Relaxed structures: CuGaSi2O6

Biaxial strain was applied to CuGaSi2O6 in the (0001) plane. Positive strain is tensile. The atoms and the rest of the lattice relaxed, so that the only stress is the imposed one.

CuGaSi2O6 (R3), relaxed in HSE06 (VASP):
{"group": "R3", "cell": {"a": 4.745, "c": 13.657}, "sites": [["Cu", "3a", 0, 0, 0.6164], ["Ga", "3a", 0, 0, 0.3606], ["O", "9b", 0.0056, 0.6484, 0.431], ["O", "9b", 0.0743, 0.3456, 0.9088], ["Si", "3a", 0, 0, 0.1614], ["Si", "3a", 0, 0, 0.8421]]}

CuGaSi2O6 (R3), relaxed in PBEsol (Quantum ESPRESSO):
{"group": "R3", "cell": {"a": 4.758, "c": 13.645}, "sites": [["Cu", "3a", 0, 0, 0.6127], ["Ga", "3a", 0, 0, 0.3612], ["O", "9b", 0.0059, 0.6465, 0.4309], ["O", "9b", 0.0705, 0.3454, 0.9099], ["Si", "3a", 0, 0, 0.1617], ["Si", "3a", 0, 0, 0.842]]}

CuGaSi2O6 (R3), relaxed in LDA (VASP):
{"group": "R3", "cell": {"a": 4.728, "c": 13.491}, "sites": [["Cu", "3a", 0, 0, 0.3864], ["Ga", "3a", 0, 0, 0.6395], ["O", "9b", 0.0128, 0.4025, 0.423], ["O", "9b", 0.0253, 0.6854, 0.9027], ["Si", "3a", 0, 0, 0.1577], ["Si", "3a", 0, 0, 0.8391]]}

CuGaSi2O6 (R3), relaxed in BLYP (SIESTA):
{"group": "R3", "cell": {"a": 4.876, "c": 14.111}, "sites": [["Cu", "3a", 0, 0, 0.6141], ["Ga", "3a", 0, 0, 0.3656], ["O", "9b", 0.0053, 0.6436, 0.4309], ["O", "9b", 0.0708, 0.3451, 0.9076], ["Si", "3a", 0, 0, 0.1626], ["Si", "3a", 0, 0, 0.8424]]}

CuGaSi2O6 (R3), -2% biaxial strain in the (0001) plane, relaxed in HSE06 (VASP):
{"group": "R3", "cell": {"a": 4.65, "c": 13.844}, "sites": [["Cu", "3a", 0, 0, 0.3771], ["Ga", "3a", 0, 0, 0.642], ["O", "9b", 0.0112, 0.4049, 0.4255], ["O", "9b", 0.0229, 0.6841, 0.9023], ["Si", "3a", 0, 0, 0.1589], ["Si", "3a", 0, 0, 0.8386]]}

CuGaSi2O6 (R3), -2% biaxial strain in the (0001) plane, relaxed in PBEsol (Quantum ESPRESSO):
{"group": "R3", "cell": {"a": 4.663, "c": 13.866}, "sites": [["Cu", "3a", 0, 0, 0.6206], ["Ga", "3a", 0, 0, 0.3583], ["O", "9b", 0.0056, 0.6479, 0.431], ["O", "9b", 0.068, 0.3442, 0.9085], ["Si", "3a", 0, 0, 0.1616], ["Si", "3a", 0, 0, 0.8409]]}

CuGaSi2O6 (R3), -2% biaxial strain in the (0001) plane, relaxed in r2SCAN (VASP):
{"group": "R3", "cell": {"a": 4.658, "c": 13.86}, "sites": [["Cu", "3a", 0, 0, 0.3773], ["Ga", "3a", 0, 0, 0.6424], ["O", "9b", 0.0111, 0.403, 0.4253], ["O", "9b", 0.0234, 0.6846, 0.9023], ["Si", "3a", 0, 0, 0.1588], ["Si", "3a", 0, 0, 0.8388]]}

CuGaSi2O6 (R3), -2% biaxial strain in the (0001) plane, relaxed in LDA (VASP):
{"group": "R3", "cell": {"a": 4.634, "c": 13.713}, "sites": [["Cu", "3a", 0, 0, 0.379], ["Ga", "3a", 0, 0, 0.6423], ["O", "9b", 0.0115, 0.4002, 0.4243], ["O", "9b", 0.0237, 0.6841, 0.9026], ["Si", "3a", 0, 0, 0.1587], ["Si", "3a", 0, 0, 0.8391]]}

CuGaSi2O6 (R3), -2% biaxial strain in the (0001) plane, relaxed in BLYP (SIESTA):
{"group": "R3", "cell": {"a": 4.779, "c": 14.307}, "sites": [["Cu", "3a", 0, 0, 0.3787], ["Ga", "3a", 0, 0, 0.6372], ["O", "9b", 0.0107, 0.4014, 0.427], ["O", "9b", 0.0276, 0.6891, 0.9023], ["Si", "3a", 0, 0, 0.1586], ["Si", "3a", 0, 0, 0.8375]]}

CuGaSi2O6 (R3), -1% biaxial strain in the (0001) plane, relaxed in HSE06 (VASP):
{"group": "R3", "cell": {"a": 4.697, "c": 13.747}, "sites": [["Cu", "3a", 0, 0, 0.6194], ["Ga", "3a", 0, 0, 0.3593], ["O", "9b", 0.0055, 0.6488, 0.4311], ["O", "9b", 0.0732, 0.3451, 0.9084], ["Si", "3a", 0, 0, 0.1614], ["Si", "3a", 0, 0, 0.8416]]}

CuGaSi2O6 (R3), -1% biaxial strain in the (0001) plane, relaxed in PBEsol (Quantum ESPRESSO):
{"group": "R3", "cell": {"a": 4.711, "c": 13.75}, "sites": [["Cu", "3a", 0, 0, 0.3836], ["Ga", "3a", 0, 0, 0.6402], ["O", "9b", 0.0115, 0.4029, 0.4241], ["O", "9b", 0.0252, 0.6862, 0.9023], ["Si", "3a", 0, 0, 0.1586], ["Si", "3a", 0, 0, 0.8384]]}

CuGaSi2O6 (R3), -1% biaxial strain in the (0001) plane, relaxed in r2SCAN (VASP):
{"group": "R3", "cell": {"a": 4.705, "c": 13.752}, "sites": [["Cu", "3a", 0, 0, 0.619], ["Ga", "3a", 0, 0, 0.3589], ["O", "9b", 0.0055, 0.6482, 0.4311], ["O", "9b", 0.0714, 0.3449, 0.9087], ["Si", "3a", 0, 0, 0.1611], ["Si", "3a", 0, 0, 0.8418]]}

CuGaSi2O6 (R3), -1% biaxial strain in the (0001) plane, relaxed in LDA (VASP):
{"group": "R3", "cell": {"a": 4.681, "c": 13.596}, "sites": [["Cu", "3a", 0, 0, 0.3831], ["Ga", "3a", 0, 0, 0.6409], ["O", "9b", 0.0121, 0.4017, 0.4236], ["O", "9b", 0.0246, 0.6848, 0.9027], ["Si", "3a", 0, 0, 0.1582], ["Si", "3a", 0, 0, 0.8391]]}

CuGaSi2O6 (R3), -1% biaxial strain in the (0001) plane, relaxed in BLYP (SIESTA):
{"group": "R3", "cell": {"a": 4.828, "c": 14.203}, "sites": [["Cu", "3a", 0, 0, 0.3825], ["Ga", "3a", 0, 0, 0.6359], ["O", "9b", 0.0112, 0.403, 0.4263], ["O", "9b", 0.0279, 0.6894, 0.9024], ["Si", "3a", 0, 0, 0.1582], ["Si", "3a", 0, 0, 0.8375]]}

CuGaSi2O6 (R3), +1% biaxial strain in the (0001) plane, relaxed in HSE06 (VASP):
{"group": "R3", "cell": {"a": 4.792, "c": 13.572}, "sites": [["Cu", "3a", 0, 0, 0.6138], ["Ga", "3a", 0, 0, 0.3618], ["O", "9b", 0.0056, 0.6481, 0.431], ["O", "9b", 0.0751, 0.3461, 0.9092], ["Si", "3a", 0, 0, 0.1614], ["Si", "3a", 0, 0, 0.8426]]}

CuGaSi2O6 (R3), +1% biaxial strain in the (0001) plane, relaxed in PBEsol (Quantum ESPRESSO):
{"group": "R3", "cell": {"a": 4.806, "c": 13.548}, "sites": [["Cu", "3a", 0, 0, 0.6096], ["Ga", "3a", 0, 0, 0.3627], ["O", "9b", 0.0059, 0.6459, 0.4308], ["O", "9b", 0.071, 0.346, 0.9104], ["Si", "3a", 0, 0, 0.1617], ["Si", "3a", 0, 0, 0.8424]]}

CuGaSi2O6 (R3), +1% biaxial strain in the (0001) plane, relaxed in r2SCAN (VASP):
{"group": "R3", "cell": {"a": 4.8, "c": 13.56}, "sites": [["Cu", "3a", 0, 0, 0.3871], ["Ga", "3a", 0, 0, 0.6385], ["O", "9b", 0.0127, 0.4066, 0.4237], ["O", "9b", 0.025, 0.6861, 0.9024], ["Si", "3a", 0, 0, 0.1572], ["Si", "3a", 0, 0, 0.8389]]}

CuGaSi2O6 (R3), +1% biaxial strain in the (0001) plane, relaxed in LDA (VASP):
{"group": "R3", "cell": {"a": 4.775, "c": 13.391}, "sites": [["Cu", "3a", 0, 0, 0.3894], ["Ga", "3a", 0, 0, 0.6381], ["O", "9b", 0.0134, 0.4029, 0.4226], ["O", "9b", 0.026, 0.686, 0.9028], ["Si", "3a", 0, 0, 0.1572], ["Si", "3a", 0, 0, 0.8391]]}

CuGaSi2O6 (R3), +1% biaxial strain in the (0001) plane, relaxed in BLYP (SIESTA):
{"group": "R3", "cell": {"a": 4.926, "c": 14.022}, "sites": [["Cu", "3a", 0, 0, 0.3885], ["Ga", "3a", 0, 0, 0.6329], ["O", "9b", 0.0124, 0.4047, 0.4254], ["O", "9b", 0.0287, 0.69, 0.9026], ["Si", "3a", 0, 0, 0.1572], ["Si", "3a", 0, 0, 0.8374]]}

CuGaSi2O6 (R3), +2% biaxial strain in the (0001) plane, relaxed in HSE06 (VASP):
{"group": "R3", "cell": {"a": 4.84, "c": 13.493}, "sites": [["Cu", "3a", 0, 0, 0.3884], ["Ga", "3a", 0, 0, 0.6369], ["O", "9b", 0.0133, 0.4089, 0.4239], ["O", "9b", 0.0242, 0.6853, 0.9024], ["Si", "3a", 0, 0, 0.157], ["Si", "3a", 0, 0, 0.8386]]}

CuGaSi2O6 (R3), +2% biaxial strain in the (0001) plane, relaxed in PBEsol (Quantum ESPRESSO):
{"group": "R3", "cell": {"a": 4.853, "c": 13.455}, "sites": [["Cu", "3a", 0, 0, 0.6071], ["Ga", "3a", 0, 0, 0.3641], ["O", "9b", 0.006, 0.6453, 0.4307], ["O", "9b", 0.0711, 0.3467, 0.9107], ["Si", "3a", 0, 0, 0.1617], ["Si", "3a", 0, 0, 0.8429]]}

CuGaSi2O6 (R3), +2% biaxial strain in the (0001) plane, relaxed in r2SCAN (VASP):
{"group": "R3", "cell": {"a": 4.848, "c": 13.473}, "sites": [["Cu", "3a", 0, 0, 0.6105], ["Ga", "3a", 0, 0, 0.3627], ["O", "9b", 0.0056, 0.647, 0.4308], ["O", "9b", 0.0736, 0.3466, 0.91], ["Si", "3a", 0, 0, 0.1611], ["Si", "3a", 0, 0, 0.8432]]}

CuGaSi2O6 (R3), +2% biaxial strain in the (0001) plane, relaxed in LDA (VASP):
{"group": "R3", "cell": {"a": 4.823, "c": 13.296}, "sites": [["Cu", "3a", 0, 0, 0.3917], ["Ga", "3a", 0, 0, 0.6368], ["O", "9b", 0.014, 0.4029, 0.4223], ["O", "9b", 0.0266, 0.6866, 0.9029], ["Si", "3a", 0, 0, 0.1568], ["Si", "3a", 0, 0, 0.8392]]}

CuGaSi2O6 (R3), +2% biaxial strain in the (0001) plane, relaxed in BLYP (SIESTA):
{"group": "R3", "cell": {"a": 4.975, "c": 13.942}, "sites": [["Cu", "3a", 0, 0, 0.3907], ["Ga", "3a", 0, 0, 0.6313], ["O", "9b", 0.0129, 0.4048, 0.4252], ["O", "9b", 0.029, 0.6903, 0.9028], ["Si", "3a", 0, 0, 0.1569], ["Si", "3a", 0, 0, 0.8373]]}

CuGaSi2O6 (R3), +2% biaxial strain in the (0001) plane, other dimensions held, relaxed in HSE06 (VASP):
{"group": "R3", "cell": {"a": 4.84, "c": 13.657}, "sites": [["Cu", "3a", 0, 0, 0.3883], ["Ga", "3a", 0, 0, 0.6368], ["O", "9b", 0.0131, 0.4091, 0.4246], ["O", "9b", 0.0237, 0.6851, 0.9019], ["Si", "3a", 0, 0, 0.1572], ["Si", "3a", 0, 0, 0.8381]]}

CuGaSi2O6 (R3), +2% biaxial strain in the (0001) plane, other dimensions held, relaxed in PBEsol (Quantum ESPRESSO):
{"group": "R3", "cell": {"a": 4.853, "c": 13.645}, "sites": [["Cu", "3a", 0, 0, 0.6073], ["Ga", "3a", 0, 0, 0.3641], ["O", "9b", 0.0056, 0.6457, 0.4314], ["O", "9b", 0.0712, 0.3464, 0.9099], ["Si", "3a", 0, 0, 0.1622], ["Si", "3a", 0, 0, 0.8426]]}

CuGaSi2O6 (R3), +2% biaxial strain in the (0001) plane, other dimensions held, relaxed in r2SCAN (VASP):
{"group": "R3", "cell": {"a": 4.848, "c": 13.653}, "sites": [["Cu", "3a", 0, 0, 0.6108], ["Ga", "3a", 0, 0, 0.3629], ["O", "9b", 0.0052, 0.6472, 0.4314], ["O", "9b", 0.0738, 0.3464, 0.9093], ["Si", "3a", 0, 0, 0.1616], ["Si", "3a", 0, 0, 0.843]]}

CuGaSi2O6 (R3), +2% biaxial strain in the (0001) plane, other dimensions held, relaxed in LDA (VASP):
{"group": "R3", "cell": {"a": 4.823, "c": 13.49}, "sites": [["Cu", "3a", 0, 0, 0.3917], ["Ga", "3a", 0, 0, 0.637], ["O", "9b", 0.0138, 0.4032, 0.423], ["O", "9b", 0.0257, 0.6861, 0.9022], ["Si", "3a", 0, 0, 0.1571], ["Si", "3a", 0, 0, 0.8386]]}

CuGaSi2O6 (R3), +2% biaxial strain in the (0001) plane, other dimensions held, relaxed in BLYP (SIESTA):
{"group": "R3", "cell": {"a": 4.975, "c": 14.111}, "sites": [["Cu", "3a", 0, 0, 0.3898], ["Ga", "3a", 0, 0, 0.6304], ["O", "9b", 0.0123, 0.4042, 0.4262], ["O", "9b", 0.0288, 0.6904, 0.9024], ["Si", "3a", 0, 0, 0.1572], ["Si", "3a", 0, 0, 0.8367]]}
